Computed properties of TaMoCuAl5 (P4/mmm)

This crystal was modelled from WMoCuAl5 (P4/mmm; itself made from Mo2CuAl5 by substitution) by replacing W by Ta.

Method
We optimised the atoms and lattice with plane-wave PBEsol in our DFT code, keeping the symmetry. For comparison we relaxed it with the machine-learned potential PET-OMAD-S and RPBE (VASP).

Computing times, on virtual CPUs of a shared Intel Xeon (Granite Rapids) server
Method | k-points | One run
PBEsol (our DFT code) | 10×10×5 | 42 s on 1 CPU
RPBE (VASP) | 10×10×5 | not given
r2SCAN (our DFT code) | 10×10×5 | 28 s on 1 CPU
PET-OMAD-S | n/a | under 1 s on 1 CPU
One run is the wall time to compute the 8-atom cell from scratch, at fixed geometry with those k-points, plus any analysis of its bands, orbitals and charges, which differs between methods.

The density of states is a broadened average over interpolated bands, and can be 20% or more from the value at the Fermi level itself.

Structure
The crystal is tetragonal (P4/mmm). Its primitive cell in fractional coordinates:
a, b, c = 3.779, 3.779, 8.348 Å; α, β, γ = 90°, 90°, 90°
Al 0 0.5 0.2652
Al 0.5 0 0.7348
Al 0.5 0 0.2652
Al 0 0.5 0.7348
Al 0.5 0.5 0
Cu 0 0 0.5
Mo 0.5 0.5 0.5
Ta 0 0 0

Properties
Property | Method and value
Formation energy (eV/atom) | PBEsol gives −0.233, PET-OMAD-S gives −0.240, RPBE gives −0.234
Volume per atom (Å³) | PBEsol gives 14.90, PET-OMAD-S gives 14.84, RPBE gives 15.58
Bulk modulus (GPa) | PBEsol gives 147, PET-OMAD-S gives 134
Density of states at E_F (states/eV per atom) | PBEsol gives 0.42, RPBE gives 0.42
Shear modulus (GPa) | PBEsol gives 94, PET-OMAD-S gives 90
Debye temperature from elasticity (K) | PBEsol gives 506, PET-OMAD-S gives 494
Highest phonon at Γ (cm⁻¹) | PBEsol gives 372, PET-OMAD-S gives 363

It has no band gap in PBEsol, and the states at the Fermi level are mainly Ta d and Mo d.

Stability
At 0 K, PBEsol finds no imaginary vibration in a supercell of 144 atoms.